Relaxed structures from a DFT study of B on Mo's site in MoSe2 (P63/mmc)

They can include metastable forms and reference structures, such as a clean host or a free molecule. Learned potentials proposed many of the starting structures, and made any amorphous part.

A periodic cell (BMo17Se36, charge -1), relaxed in r2SCAN+rVV10:
54
Lattice="9.916 0 0 4.958 8.5875 0 0 0 13.0926" pbc="T T T"
Se 1.731 0.846 1.528
Se 3.243 3.785 1.512
Se 9.858 3.945 1.526
Se 8.268 6.685 1.516
Se 5.099 0.968 1.571
Se 6.588 3.798 1.554
Se 4.926 6.672 1.554
Se 11.644 6.794 1.568
Se 8.932 1.343 2.298
Mo 3.322 1.822 3.128
Mo 11.498 4.825 3.129
Mo 4.894 4.734 3.191
Mo 8.167 4.812 3.199
Mo 6.594 7.528 3.199
Mo 9.927 7.639 3.202
Mo 6.623 1.976 3.304
Mo 13.281 7.61 3.303
B 9.717 1.799 4.154
Se 1.558 0.914 4.771
Se 3.191 3.753 4.769
Se 9.835 3.759 4.781
Se 4.926 0.95 4.878
Se 6.54 3.872 4.894
Se 4.966 6.595 4.895
Se 8.265 6.685 4.876
Se 11.545 6.651 4.879
Se 8.177 0.9 5.14
Se 3.308 1.911 8.154
Se 6.608 1.917 8.151
Se 9.925 1.913 8.152
Se 4.955 4.768 8.157
Se 8.268 4.776 8.157
Se 11.571 4.771 8.158
Se 6.616 7.633 8.158
Se 9.918 7.635 8.157
Se 13.228 7.628 8.155
Mo 1.662 0.96 9.815
Mo 4.965 0.963 9.815
Mo 8.272 0.962 9.8
Mo 3.31 3.819 9.821
Mo 6.618 3.825 9.815
Mo 9.923 3.824 9.816
Mo 4.967 6.683 9.816
Mo 8.272 6.686 9.819
Mo 11.577 6.685 9.815
Se 3.308 1.903 11.482
Se 6.62 1.908 11.469
Se 9.914 1.906 11.468
Se 4.96 4.771 11.477
Se 8.268 4.771 11.475
Se 11.565 4.775 11.478
Se 6.613 7.638 11.476
Se 9.925 7.637 11.475
Se 13.225 7.642 11.466

A periodic cell (BMo17Se36, charge -1, atomic moments summing to 1.7 μB), relaxed in r2SCAN+rVV10:
54
Lattice="9.916 0 0 4.958 8.5875 0 0 0 13.0926" pbc="T T T"
Se 1.736 0.872 1.512
Se 3.288 3.81 1.532
Se 9.883 3.942 1.505
Se 8.3 6.705 1.506
Se 5.061 0.958 1.576
Se 6.611 3.781 1.573
Se 4.923 6.697 1.574
Se 11.62 6.773 1.574
Se 8.824 1.281 2.233
Mo 3.329 1.87 3.152
Mo 4.938 4.758 3.209
Mo 8.206 4.839 3.178
Mo 11.543 4.809 3.15
Mo 6.636 7.547 3.18
Mo 9.916 7.635 3.223
Mo 6.575 1.942 3.333
Mo 13.229 7.585 3.333
B 9.651 1.758 4.096
Se 1.527 0.943 4.737
Se 9.845 3.716 4.742
Se 3.247 3.786 4.803
Se 4.888 0.945 4.909
Se 6.589 3.869 4.897
Se 4.99 6.634 4.898
Se 11.521 6.622 4.91
Se 8.266 6.684 4.893
Se 8.139 0.879 5.142
Se 3.308 1.911 8.152
Se 6.609 1.917 8.151
Se 9.925 1.914 8.151
Se 4.959 4.771 8.152
Se 8.27 4.776 8.156
Se 11.571 4.771 8.155
Se 6.616 7.636 8.156
Se 9.918 7.636 8.156
Se 13.229 7.628 8.154
Mo 1.663 0.961 9.815
Mo 4.965 0.963 9.813
Mo 8.273 0.962 9.8
Mo 3.313 3.821 9.815
Mo 6.619 3.826 9.812
Mo 9.925 3.824 9.816
Mo 4.969 6.683 9.814
Mo 8.272 6.686 9.817
Mo 11.578 6.684 9.812
Se 3.309 1.908 11.479
Se 6.621 1.909 11.467
Se 9.916 1.907 11.469
Se 4.962 4.771 11.476
Se 8.268 4.772 11.474
Se 11.57 4.774 11.475
Se 6.613 7.638 11.475
Se 9.925 7.637 11.47
Se 13.226 7.641 11.464

A periodic cell (BMo17Se36, charge +1), relaxed in r2SCAN+rVV10:
54
Lattice="9.916 0 0 4.958 8.5875 0 0 0 13.0926" pbc="T T T"
Se 8.124 0.865 1.385
Se 6.573 3.863 1.634
Se 4.981 6.614 1.626
Se 8.271 6.687 1.631
Se 4.878 0.949 1.656
Se 11.518 6.609 1.658
Se 1.54 0.921 1.781
Se 9.829 3.746 1.774
Se 3.233 3.774 1.773
B 9.662 1.764 2.384
Mo 6.588 1.965 3.218
Mo 13.263 7.576 3.209
Mo 4.947 4.76 3.346
Mo 9.906 7.631 3.327
Mo 3.308 1.856 3.425
Mo 11.525 4.789 3.424
Mo 8.181 4.856 3.371
Mo 6.632 7.517 3.363
Se 8.851 1.29 4.27
Se 1.725 0.847 5.017
Se 5.078 0.96 4.96
Se 3.292 3.811 5.035
Se 6.624 3.772 4.992
Se 9.857 3.941 5.03
Se 4.924 6.703 4.99
Se 11.631 6.776 4.956
Se 8.29 6.703 5.068
Se 3.307 1.903 8.133
Se 6.619 1.905 8.141
Se 9.917 1.906 8.144
Se 4.96 4.77 8.135
Se 8.274 4.77 8.136
Se 11.565 4.773 8.133
Se 6.614 7.641 8.138
Se 9.925 7.638 8.142
Se 13.227 7.641 8.143
Mo 1.662 0.961 9.795
Mo 4.967 0.963 9.793
Mo 8.274 0.961 9.804
Mo 3.312 3.821 9.785
Mo 6.62 3.824 9.786
Mo 9.926 3.823 9.794
Mo 4.969 6.684 9.79
Mo 8.273 6.686 9.787
Mo 11.58 6.683 9.792
Se 4.958 4.77 11.446
Se 8.266 4.775 11.447
Se 11.575 4.771 11.448
Se 6.617 7.634 11.448
Se 9.92 7.632 11.447
Se 13.228 7.626 11.448
Se 3.308 1.913 11.452
Se 6.611 1.918 11.451
Se 9.923 1.911 11.456

A periodic cell (BMo17Se36, atomic moments summing to 0.9 μB), relaxed in r2SCAN+rVV10:
54
Lattice="9.916 0 0 4.958 8.5875 0 0 0 13.0926" pbc="T T T"
Se 1.734 0.844 1.528
Se 3.269 3.799 1.512
Se 9.86 3.956 1.52
Se 8.282 6.694 1.496
Se 5.09 0.962 1.583
Se 6.605 3.786 1.562
Se 4.925 6.688 1.562
Se 11.637 6.789 1.579
Se 8.888 1.317 2.281
Mo 3.317 1.839 3.125
Mo 11.512 4.811 3.126
Mo 4.919 4.746 3.2
Mo 8.176 4.836 3.193
Mo 6.618 7.521 3.194
Mo 9.917 7.634 3.213
Mo 6.605 1.966 3.323
Mo 13.266 7.597 3.321
B 9.684 1.777 4.155
Se 1.552 0.916 4.768
Se 9.835 3.749 4.774
Se 3.21 3.763 4.773
Se 4.899 0.947 4.886
Se 6.558 3.867 4.908
Se 4.972 6.607 4.908
Se 11.531 6.628 4.888
Se 8.269 6.686 4.902
Se 8.152 0.884 5.155
Se 3.308 1.912 8.166
Se 6.607 1.917 8.163
Se 9.923 1.912 8.162
Se 4.955 4.769 8.169
Se 8.267 4.775 8.167
Se 11.572 4.77 8.168
Se 6.614 7.633 8.169
Se 9.918 7.635 8.168
Se 13.228 7.627 8.167
Mo 1.661 0.96 9.824
Mo 4.965 0.963 9.825
Mo 8.271 0.962 9.811
Mo 3.31 3.82 9.831
Mo 6.617 3.825 9.826
Mo 9.922 3.823 9.824
Mo 4.967 6.683 9.828
Mo 8.271 6.686 9.828
Mo 11.577 6.685 9.824
Se 3.307 1.903 11.489
Se 6.619 1.908 11.478
Se 9.914 1.907 11.476
Se 4.959 4.77 11.485
Se 8.268 4.771 11.481
Se 11.564 4.774 11.485
Se 6.612 7.639 11.482
Se 9.924 7.637 11.48
Se 13.224 7.642 11.474

A periodic cell (BMo17Se36, atomic moments summing to 2.7 μB), relaxed in r2SCAN+rVV10:
54
Lattice="9.916 0 0 4.958 8.5875 0 0 0 13.0926" pbc="T T T"
Se 1.757 0.871 1.493
Se 3.28 3.805 1.528
Se 9.899 3.957 1.492
Se 8.312 6.71 1.501
Se 5.071 0.955 1.552
Se 6.614 3.778 1.581
Se 4.919 6.702 1.582
Se 11.624 6.781 1.554
Se 8.804 1.271 2.223
Mo 11.547 4.827 3.149
Mo 3.345 1.861 3.15
Mo 4.93 4.754 3.21
Mo 8.228 4.845 3.16
Mo 6.654 7.564 3.159
Mo 9.932 7.644 3.217
Mo 6.553 1.907 3.339
Mo 13.19 7.586 3.342
B 9.634 1.753 4.102
Se 1.524 0.95 4.741
Se 9.848 3.716 4.748
Se 3.237 3.779 4.804
Se 4.877 0.934 4.93
Se 6.601 3.862 4.884
Se 4.989 6.647 4.885
Se 11.509 6.617 4.927
Se 8.265 6.685 4.878
Se 8.129 0.876 5.157
Se 3.308 1.911 8.157
Se 6.608 1.917 8.16
Se 9.927 1.914 8.156
Se 4.96 4.772 8.157
Se 8.27 4.775 8.158
Se 11.572 4.771 8.159
Se 6.616 7.637 8.159
Se 9.92 7.636 8.161
Se 13.23 7.626 8.161
Mo 1.661 0.961 9.819
Mo 4.965 0.963 9.817
Mo 8.274 0.962 9.804
Mo 3.313 3.822 9.818
Mo 6.619 3.825 9.816
Mo 9.924 3.823 9.819
Mo 4.969 6.683 9.818
Mo 8.271 6.685 9.817
Mo 11.578 6.684 9.816
Se 3.31 1.909 11.477
Se 6.625 1.908 11.47
Se 9.916 1.908 11.473
Se 4.964 4.773 11.476
Se 8.268 4.773 11.473
Se 11.571 4.775 11.474
Se 6.615 7.637 11.474
Se 9.924 7.636 11.469
Se 13.227 7.644 11.469

A periodic cell (BMo17Se36, charge -3), relaxed in r2SCAN+rVV10:
54
Lattice="9.916 0 0 4.958 8.5875 0 0 0 13.0926" pbc="T T T"
Se 1.744 0.886 1.493
Se 3.276 3.801 1.549
Se 9.902 3.943 1.486
Se 8.306 6.71 1.528
Se 5.054 0.956 1.553
Se 6.6 3.783 1.583
Se 4.919 6.687 1.587
Se 11.612 6.774 1.557
Se 8.778 1.252 2.197
Mo 3.359 1.864 3.167
Mo 4.93 4.755 3.214
Mo 8.218 4.832 3.172
Mo 11.55 4.838 3.164
Mo 6.633 7.554 3.177
Mo 9.923 7.644 3.23
Mo 6.557 1.924 3.334
Mo 13.208 7.579 3.337
B 9.644 1.749 4.04
Se 1.52 0.96 4.7
Se 9.859 3.696 4.704
Se 3.25 3.788 4.82
Se 4.899 0.946 4.941
Se 6.598 3.872 4.883
Se 4.995 6.637 4.892
Se 11.526 6.635 4.936
Se 8.262 6.68 4.878
Se 8.154 0.888 5.127
Se 4.959 4.771 8.146
Se 13.229 7.63 8.149
Se 3.306 1.909 8.151
Se 6.61 1.914 8.15
Se 9.928 1.916 8.154
Se 8.275 4.778 8.16
Se 11.568 4.768 8.155
Se 6.614 7.638 8.153
Se 9.917 7.638 8.155
Mo 1.663 0.958 9.823
Mo 4.962 0.965 9.816
Mo 8.276 0.961 9.803
Mo 3.316 3.82 9.815
Mo 6.617 3.827 9.813
Mo 9.926 3.825 9.827
Mo 4.969 6.679 9.814
Mo 8.266 6.692 9.822
Mo 11.579 6.682 9.813
Se 3.311 1.908 11.493
Se 6.621 1.91 11.473
Se 9.916 1.906 11.481
Se 4.967 4.771 11.49
Se 8.264 4.776 11.485
Se 11.572 4.776 11.487
Se 6.61 7.639 11.491
Se 9.926 7.638 11.482
Se 13.228 7.639 11.47

A periodic cell (BMo17Se36, charge -2, atomic moments summing to 0.8 μB), relaxed in r2SCAN+rVV10:
54
Lattice="9.916 0 0 4.958 8.5875 0 0 0 13.0926" pbc="T T T"
Se 1.745 0.868 1.519
Se 3.257 3.791 1.545
Se 9.885 3.953 1.509
Se 8.289 6.699 1.533
Se 5.08 0.957 1.568
Se 6.593 3.786 1.582
Se 4.92 6.677 1.582
Se 11.627 6.789 1.57
Se 8.838 1.286 2.237
Mo 3.348 1.835 3.159
Mo 4.913 4.744 3.213
Mo 8.193 4.821 3.194
Mo 11.521 4.84 3.156
Mo 6.612 7.54 3.197
Mo 9.926 7.642 3.227
Mo 6.587 1.944 3.332
Mo 13.242 7.593 3.333
B 9.67 1.768 4.092
Se 1.535 0.937 4.739
Se 9.845 3.722 4.745
Se 3.217 3.769 4.8
Se 4.912 0.944 4.926
Se 6.571 3.871 4.9
Se 4.982 6.615 4.904
Se 11.533 6.643 4.922
Se 8.262 6.681 4.885
Se 8.168 0.894 5.143
Se 3.306 1.909 8.157
Se 6.608 1.915 8.156
Se 9.925 1.915 8.159
Se 4.956 4.769 8.157
Se 8.27 4.775 8.162
Se 11.568 4.77 8.161
Se 6.615 7.636 8.162
Se 9.917 7.636 8.161
Se 13.227 7.629 8.157
Mo 1.662 0.96 9.824
Mo 4.963 0.963 9.821
Mo 8.273 0.961 9.808
Mo 3.311 3.819 9.822
Mo 6.617 3.826 9.82
Mo 9.922 3.825 9.827
Mo 4.967 6.682 9.82
Mo 8.269 6.687 9.826
Mo 11.577 6.684 9.819
Se 3.308 1.906 11.492
Se 6.619 1.909 11.477
Se 9.915 1.907 11.481
Se 4.96 4.771 11.487
Se 8.265 4.772 11.486
Se 11.569 4.775 11.487
Se 6.611 7.638 11.487
Se 9.924 7.637 11.482
Se 13.226 7.64 11.474

A periodic cell (BMo37Se76, charge -1), relaxed in r2SCAN+rVV10:
114
Lattice="-11.5687 -8.5875 0 -13.2214 5.725 0 -6.6107 0 -13.0926" pbc="T T T"
Se -16.452 -7.743 -11.57
Se -14.917 -4.79 -11.589
Se -18.243 -4.646 -11.567
Se -26.399 -1.952 -11.573
Se -19.877 -1.861 -11.556
Se -16.534 -1.848 -11.57
Se -16.51 3.76 -11.558
Se -24.788 -4.801 -11.526
Se -21.498 -4.801 -11.522
Se -23.148 -1.91 -11.527
Se -13.209 -1.901 -11.524
Se -9.865 -1.847 -11.473
Se -14.854 0.939 -11.531
Se -24.804 0.962 -11.54
Se -21.523 0.973 -11.522
Se -18.197 0.966 -11.528
Se -11.488 0.967 -11.471
Se -19.869 3.827 -11.52
Se -19.171 -7.247 -10.759
Mo -14.87 -6.752 -9.976
Mo -16.588 -3.772 -9.973
Mo -26.45 -3.84 -9.886
Mo -23.155 -3.824 -9.869
Mo -13.257 -3.834 -9.904
Mo -19.935 -3.745 -9.887
Mo -24.812 -0.956 -9.883
Mo -18.198 -0.95 -9.887
Mo -14.88 -0.962 -9.875
Mo -21.507 -0.931 -9.869
Mo -23.17 1.918 -9.857
Mo -19.857 1.904 -9.866
Mo -16.512 1.887 -9.873
Mo -13.218 1.888 -9.856
Mo -18.169 4.648 -9.886
Mo -11.56 -0.951 -9.842
Mo -8.213 -0.987 -9.76
Mo -9.918 1.972 -9.762
B -18.377 -6.79 -8.914
Se -16.614 -7.666 -8.31
Se -18.253 -4.825 -8.309
Se -14.969 -4.823 -8.323
Se -11.62 -4.779 -8.223
Se -21.523 -4.713 -8.17
Se -26.486 -1.921 -8.242
Se -23.169 -1.901 -8.22
Se -19.853 -1.875 -8.202
Se -16.556 -1.936 -8.24
Se -13.242 -1.943 -8.221
Se -9.935 -1.932 -8.167
Se -18.187 0.941 -8.223
Se -14.876 0.93 -8.207
Se -21.516 0.958 -8.203
Se -11.596 0.952 -8.166
Se -19.8 3.762 -8.168
Se -16.51 3.784 -8.202
Se -13.241 3.809 -8.212
Se -8.356 0.902 -7.939
Se -14.877 -6.68 -4.954
Se -11.565 -6.677 -4.951
Se -16.526 -3.818 -4.954
Se -13.223 -3.819 -4.952
Se -18.178 -0.953 -4.952
Se -14.872 -0.953 -4.953
Se -14.873 4.772 -4.951
Se -18.176 -6.678 -4.946
Se -23.138 -3.815 -4.947
Se -19.832 -3.815 -4.949
Se -9.917 -3.816 -4.944
Se -21.486 -0.954 -4.947
Se -11.567 -0.955 -4.946
Se -8.26 -0.961 -4.938
Se -4.958 -0.954 -4.949
Se -19.833 1.905 -4.945
Se -16.527 1.91 -4.949
Se -13.221 1.911 -4.948
Se -9.919 1.912 -4.94
Mo -13.219 -7.63 -3.297
Mo -21.485 -4.767 -3.284
Mo -18.177 -4.769 -3.289
Mo -14.874 -4.773 -3.291
Mo -11.57 -4.771 -3.287
Mo -8.265 -4.773 -3.284
Mo -23.137 -1.908 -3.286
Mo -19.831 -1.907 -3.29
Mo -16.525 -1.909 -3.294
Mo -13.222 -1.91 -3.29
Mo -9.917 -1.909 -3.283
Mo -6.606 -1.91 -3.283
Mo -18.177 0.954 -3.289
Mo -14.874 0.956 -3.29
Mo -11.57 0.955 -3.285
Mo -8.26 0.955 -3.288
Mo -4.954 0.953 -3.287
Mo -16.525 3.82 -3.288
Mo -13.222 3.821 -3.287
Se -14.867 -6.681 -1.63
Se -11.572 -6.68 -1.627
Se -23.138 -3.814 -1.626
Se -19.83 -3.815 -1.629
Se -16.523 -3.815 -1.631
Se -13.224 -3.819 -1.63
Se -9.921 -3.817 -1.623
Se -6.609 -3.82 -1.628
Se -21.484 -0.959 -1.626
Se -18.176 -0.955 -1.633
Se -14.876 -0.953 -1.633
Se -11.572 -0.954 -1.627
Se -8.26 -0.954 -1.627
Se -4.954 -0.953 -1.624
Se -16.525 1.912 -1.63
Se -13.223 1.912 -1.629
Se -9.915 1.907 -1.628
Se -6.605 1.91 -1.629
Se -14.874 4.78 -1.629

A periodic cell (BMo37Se76, charge +1), relaxed in r2SCAN+rVV10:
114
Lattice="-11.5687 -8.5875 0 -13.2214 5.725 0 -6.6107 0 -13.0926" pbc="T T T"
Se -8.401 0.876 -11.697
Se -9.952 -1.957 -11.483
Se -11.632 0.946 -11.488
Se -24.805 -4.763 -11.406
Se -21.497 -4.725 -11.43
Se -26.494 -1.915 -11.37
Se -23.162 -1.899 -11.403
Se -19.842 -1.88 -11.407
Se -16.552 -1.94 -11.373
Se -13.24 -1.932 -11.406
Se -24.828 0.938 -11.403
Se -18.18 0.943 -11.399
Se -14.887 0.944 -11.413
Se -21.498 0.958 -11.411
Se -19.803 3.788 -11.427
Se -16.52 3.799 -11.402
Se -16.629 -7.645 -11.316
Se -18.245 -4.833 -11.314
Se -14.933 -4.802 -11.323
B -18.428 -6.813 -10.714
Mo -8.274 -1.007 -9.863
Mo -9.972 1.926 -9.873
Mo -11.544 -0.941 -9.792
Mo -23.164 1.915 -9.764
Mo -13.216 1.897 -9.766
Mo -26.45 -3.837 -9.728
Mo -23.14 -3.811 -9.744
Mo -13.24 -3.828 -9.724
Mo -19.861 -3.736 -9.7
Mo -24.805 -0.956 -9.735
Mo -14.875 -0.952 -9.745
Mo -21.507 -0.936 -9.743
Mo -18.196 -0.943 -9.726
Mo -19.837 1.909 -9.744
Mo -16.521 1.888 -9.737
Mo -18.144 4.721 -9.698
Mo -14.879 -6.703 -9.648
Mo -16.548 -3.794 -9.65
Se -7.661 1.307 -8.853
Se -21.482 -4.816 -8.115
Se -11.571 -4.764 -8.079
Se -23.145 -1.907 -8.08
Se -16.521 -1.856 -8.052
Se -13.195 -1.889 -8.104
Se -9.881 -1.857 -8.138
Se -6.654 -1.882 -8.108
Se -14.849 0.944 -8.085
Se -21.512 0.977 -8.093
Se -18.191 0.968 -8.073
Se -11.502 0.957 -8.139
Se -13.211 3.796 -8.09
Se -16.464 -7.711 -8.037
Se -14.883 -4.768 -8.021
Se -18.221 -4.644 -8.036
Se -26.411 -1.937 -8.049
Se -19.872 -1.841 -8.047
Se -16.498 3.756 -8.049
Se -18.185 -6.678 -4.912
Se -14.877 -6.682 -4.911
Se -11.569 -6.678 -4.905
Se -23.133 -3.817 -4.911
Se -19.832 -3.816 -4.908
Se -16.531 -3.811 -4.909
Se -13.218 -3.816 -4.907
Se -9.916 -3.812 -4.906
Se -21.487 -0.953 -4.903
Se -18.179 -0.954 -4.903
Se -14.87 -0.955 -4.904
Se -11.563 -0.953 -4.906
Se -4.961 -0.955 -4.913
Se -8.263 -0.947 -4.906
Se -19.834 1.909 -4.905
Se -16.526 1.904 -4.907
Se -13.214 1.905 -4.91
Se -9.908 1.905 -4.908
Se -14.871 4.772 -4.909
Mo -21.484 -4.772 -3.25
Mo -18.179 -4.769 -3.251
Mo -14.875 -4.767 -3.256
Mo -6.613 -1.907 -3.251
Mo -14.87 0.954 -3.25
Mo -4.963 0.955 -3.257
Mo -16.528 3.815 -3.257
Mo -13.215 3.814 -3.255
Mo -13.223 -7.634 -3.25
Mo -11.568 -4.77 -3.248
Mo -8.265 -4.77 -3.248
Mo -23.137 -1.91 -3.249
Mo -19.832 -1.907 -3.248
Mo -16.525 -1.906 -3.246
Mo -13.217 -1.908 -3.248
Mo -9.914 -1.906 -3.247
Mo -18.18 0.954 -3.248
Mo -11.564 0.954 -3.249
Mo -8.261 0.956 -3.243
Se -14.883 -6.673 -1.603
Se -11.569 -6.681 -1.591
Se -23.136 -3.818 -1.59
Se -19.833 -3.815 -1.59
Se -16.525 -3.815 -1.591
Se -13.222 -3.817 -1.59
Se -9.917 -3.816 -1.587
Se -6.613 -3.817 -1.588
Se -21.487 -0.954 -1.586
Se -18.18 -0.954 -1.586
Se -14.87 -0.953 -1.588
Se -11.566 -0.953 -1.587
Se -8.262 -0.955 -1.586
Se -4.96 -0.955 -1.596
Se -16.525 1.908 -1.593
Se -13.218 1.909 -1.591
Se -9.915 1.91 -1.587
Se -6.609 1.913 -1.59
Se -14.873 4.761 -1.602

A periodic cell (BMo37Se76, atomic moments summing to 0.9 μB), relaxed in r2SCAN+rVV10:
114
Lattice="-11.5687 -8.5875 0 -13.2214 5.725 0 -6.6107 0 -13.0926" pbc="T T T"
Se -16.448 -7.732 -11.577
Se -14.898 -4.781 -11.593
Se -18.227 -4.632 -11.584
Se -26.399 -1.945 -11.57
Se -16.526 -1.851 -11.567
Se -19.868 -1.846 -11.563
Se -16.496 3.76 -11.561
Se -24.78 -4.797 -11.528
Se -21.484 -4.809 -11.505
Se -23.141 -1.912 -11.532
Se -13.203 -1.898 -11.52
Se -9.876 -1.856 -11.481
Se -14.853 0.943 -11.53
Se -24.796 0.958 -11.541
Se -21.515 0.973 -11.525
Se -18.191 0.969 -11.535
Se -11.5 0.956 -11.483
Se -19.868 3.835 -11.511
Se -19.196 -7.264 -10.767
Mo -14.87 -6.731 -9.972
Mo -16.563 -3.781 -9.97
Mo -26.443 -3.838 -9.887
Mo -23.147 -3.821 -9.87
Mo -13.245 -3.835 -9.9
Mo -19.888 -3.732 -9.904
Mo -24.802 -0.958 -9.882
Mo -14.876 -0.957 -9.873
Mo -21.503 -0.935 -9.871
Mo -18.194 -0.945 -9.889
Mo -23.165 1.913 -9.857
Mo -19.848 1.906 -9.87
Mo -16.515 1.89 -9.874
Mo -13.214 1.892 -9.855
Mo -18.149 4.681 -9.902
Mo -8.254 -0.996 -9.759
Mo -11.555 -0.949 -9.836
Mo -9.95 1.924 -9.758
B -18.41 -6.801 -8.911
Se -16.624 -7.655 -8.311
Se -18.245 -4.827 -8.306
Se -14.949 -4.814 -8.31
Se -11.61 -4.784 -8.22
Se -21.498 -4.725 -8.186
Se -26.484 -1.916 -8.243
Se -23.159 -1.903 -8.217
Se -19.842 -1.874 -8.207
Se -16.551 -1.938 -8.242
Se -13.24 -1.942 -8.217
Se -9.946 -1.949 -8.151
Se -18.183 0.945 -8.22
Se -14.879 0.938 -8.206
Se -21.507 0.957 -8.205
Se -19.797 3.777 -8.183
Se -16.509 3.792 -8.209
Se -13.233 3.814 -8.21
Se -11.617 0.942 -8.146
Se -8.381 0.885 -7.931
Se -14.878 -6.68 -4.955
Se -11.565 -6.677 -4.952
Se -16.526 -3.818 -4.953
Se -13.223 -3.819 -4.952
Se -18.178 -0.953 -4.952
Se -14.872 -0.953 -4.952
Se -14.873 4.772 -4.952
Se -18.177 -6.678 -4.945
Se -23.137 -3.816 -4.947
Se -19.832 -3.816 -4.949
Se -9.916 -3.817 -4.945
Se -21.485 -0.954 -4.948
Se -11.568 -0.955 -4.945
Se -8.26 -0.962 -4.938
Se -4.958 -0.954 -4.949
Se -19.832 1.906 -4.946
Se -16.527 1.91 -4.949
Se -13.222 1.912 -4.946
Se -9.92 1.913 -4.938
Mo -13.22 -7.631 -3.298
Mo -21.484 -4.767 -3.283
Mo -18.177 -4.769 -3.289
Mo -14.874 -4.774 -3.292
Mo -11.57 -4.771 -3.288
Mo -8.264 -4.772 -3.286
Mo -23.137 -1.908 -3.288
Mo -19.83 -1.907 -3.291
Mo -16.525 -1.909 -3.293
Mo -13.222 -1.909 -3.29
Mo -9.916 -1.91 -3.284
Mo -6.606 -1.91 -3.284
Mo -18.177 0.954 -3.29
Mo -14.874 0.956 -3.29
Mo -11.57 0.955 -3.285
Mo -8.261 0.954 -3.287
Mo -4.954 0.953 -3.288
Mo -16.525 3.82 -3.289
Mo -13.222 3.821 -3.287
Se -14.867 -6.682 -1.632
Se -11.572 -6.68 -1.63
Se -23.138 -3.813 -1.627
Se -19.83 -3.814 -1.629
Se -16.522 -3.817 -1.632
Se -13.225 -3.819 -1.631
Se -9.92 -3.818 -1.627
Se -6.609 -3.82 -1.63
Se -21.484 -0.958 -1.629
Se -18.176 -0.955 -1.634
Se -14.876 -0.954 -1.634
Se -11.571 -0.955 -1.629
Se -8.26 -0.955 -1.628
Se -4.954 -0.952 -1.627
Se -16.526 1.912 -1.631
Se -13.224 1.912 -1.629
Se -9.915 1.907 -1.628
Se -6.606 1.91 -1.63
Se -14.874 4.781 -1.631

A periodic cell (BMo37Se76, charge -3), relaxed in r2SCAN+rVV10:
114
Lattice="-11.5687 -8.5875 0 -13.2214 5.725 0 -6.6107 0 -13.0926" pbc="T T T"
Se -16.425 -7.719 -11.61
Se -14.889 -4.779 -11.564
Se -18.211 -4.632 -11.611
Se -26.403 -1.934 -11.561
Se -19.854 -1.852 -11.553
Se -16.527 -1.866 -11.559
Se -16.483 3.777 -11.556
Se -24.767 -4.795 -11.512
Se -21.483 -4.822 -11.494
Se -23.125 -1.912 -11.518
Se -13.21 -1.9 -11.506
Se -9.891 -1.85 -11.479
Se -14.848 0.945 -11.519
Se -11.501 0.95 -11.477
Se -24.792 0.961 -11.526
Se -21.507 0.981 -11.511
Se -18.182 0.979 -11.52
Se -19.879 3.849 -11.497
Se -19.311 -7.328 -10.877
Mo -14.832 -6.695 -9.945
Mo -26.432 -3.833 -9.878
Mo -23.136 -3.818 -9.854
Mo -16.521 -3.772 -9.944
Mo -13.24 -3.829 -9.879
Mo -19.898 -3.731 -9.907
Mo -24.789 -0.966 -9.872
Mo -14.887 -0.951 -9.86
Mo -21.488 -0.926 -9.858
Mo -18.185 -0.942 -9.882
Mo -19.84 1.917 -9.858
Mo -16.499 1.902 -9.864
Mo -18.136 4.677 -9.914
Mo -11.569 -0.955 -9.822
Mo -23.163 1.925 -9.847
Mo -13.21 1.886 -9.842
Mo -8.28 -0.999 -9.742
Mo -9.961 1.92 -9.74
B -18.443 -6.83 -9.039
Se -16.648 -7.619 -8.388
Se -18.232 -4.88 -8.385
Se -14.924 -4.801 -8.269
Se -11.598 -4.786 -8.214
Se -21.48 -4.716 -8.182
Se -26.466 -1.914 -8.227
Se -23.144 -1.901 -8.205
Se -19.832 -1.881 -8.202
Se -16.551 -1.931 -8.222
Se -13.249 -1.934 -8.204
Se -14.877 0.942 -8.194
Se -21.498 0.967 -8.198
Se -18.174 0.954 -8.216
Se -19.782 3.799 -8.188
Se -16.506 3.809 -8.205
Se -13.222 3.816 -8.202
Se -9.957 -1.946 -8.137
Se -11.618 0.938 -8.132
Se -8.363 0.897 -7.954
Se -14.877 -6.682 -4.956
Se -16.528 -3.818 -4.957
Se -18.18 -0.953 -4.952
Se -14.871 -0.953 -4.952
Se -4.957 -0.952 -4.953
Se -14.872 4.772 -4.951
Se -18.177 -6.677 -4.949
Se -11.563 -6.676 -4.947
Se -23.137 -3.814 -4.947
Se -19.832 -3.815 -4.95
Se -13.22 -3.82 -4.95
Se -9.918 -3.818 -4.942
Se -21.486 -0.955 -4.947
Se -11.568 -0.957 -4.944
Se -8.263 -0.962 -4.94
Se -19.832 1.907 -4.948
Se -16.526 1.91 -4.95
Se -13.221 1.912 -4.947
Se -9.919 1.913 -4.941
Mo -13.219 -7.631 -3.295
Mo -21.486 -4.767 -3.283
Mo -18.177 -4.768 -3.289
Mo -14.875 -4.773 -3.293
Mo -11.57 -4.77 -3.281
Mo -8.262 -4.772 -3.287
Mo -23.135 -1.909 -3.281
Mo -19.832 -1.907 -3.287
Mo -16.526 -1.91 -3.294
Mo -13.223 -1.912 -3.286
Mo -9.917 -1.911 -3.28
Mo -6.606 -1.909 -3.285
Mo -18.178 0.956 -3.289
Mo -14.873 0.956 -3.288
Mo -11.571 0.955 -3.285
Mo -8.261 0.954 -3.288
Mo -4.956 0.954 -3.287
Mo -16.525 3.82 -3.288
Mo -13.22 3.82 -3.286
Se -14.868 -6.681 -1.629
Se -11.57 -6.681 -1.62
Se -23.138 -3.815 -1.617
Se -19.831 -3.815 -1.625
Se -16.523 -3.815 -1.629
Se -13.226 -3.821 -1.622
Se -9.918 -3.819 -1.618
Se -6.609 -3.818 -1.624
Se -21.484 -0.956 -1.618
Se -18.176 -0.954 -1.631
Se -14.877 -0.954 -1.63
Se -11.573 -0.955 -1.622
Se -8.261 -0.954 -1.625
Se -4.956 -0.952 -1.624
Se -16.525 1.912 -1.628
Se -13.222 1.911 -1.623
Se -9.915 1.907 -1.627
Se -6.607 1.911 -1.627
Se -14.874 4.78 -1.626
